Relaxed structures: AuInSe2

In AuInSe2, every In atom was replaced by Ga or Tl. Each began in the structure of AuInSe2, and the atoms and the lattice relaxed within its symmetry.

AuInSe2 (C2), relaxed in WC (GPAW):
{"group": "C2", "cell": {"a": 6.12, "b": 6.04, "c": 5.56, "beta": 91.31}, "sites": [["Au", "2a", 0, 0.0175, 0], ["In", "2b", 0, 0.722, 0.5], ["Se", "4c", 0.1868, 0.4005, 0.2407]]}

AuGaSe2 (C2), relaxed in WC (GPAW):
{"group": "C2", "cell": {"a": 4.922, "b": 6.049, "c": 6.251, "beta": 93.16}, "sites": [["Au", "2a", 0, 0.9985, 0], ["Ga", "2b", 0, 0.7135, 0.5], ["Se", "4c", 0.172, 0.4143, 0.2681]]}

AuTlSe2 (C2), unstable to distortion according to a learned potential, relaxed in WC (GPAW):
{"group": "C2", "cell": {"a": 6.099, "b": 6.158, "c": 5.785, "beta": 91.72}, "sites": [["Au", "2a", 0, 0.0359, 0], ["Se", "4c", 0.1927, 0.3983, 0.2266], ["Tl", "2b", 0, 0.7081, 0.5]]}

AuGaSe2 (C2), held on the lattice of AuInSe2, relaxed in PBEsol (Quantum ESPRESSO) (doubtful):
{"group": "C2", "cell": {"a": 6.125, "b": 6.028, "c": 5.534, "beta": 91.12}, "sites": [["Au", "2a", 0, 0.0558, 0], ["Ga", "2b", 0, 0.6872, 0.5], ["Se", "4c", 0.2164, 0.3988, 0.2612]]}

AuGaSe2 (C2), held on the lattice of AuInSe2, relaxed in WC (GPAW):
{"group": "C2", "cell": {"a": 6.13, "b": 6.041, "c": 5.541, "beta": 91.29}, "sites": [["Au", "2a", 0, 0.0577, 0], ["Ga", "2b", 0, 0.6865, 0.5], ["Se", "4c", 0.2154, 0.3982, 0.2614]]}
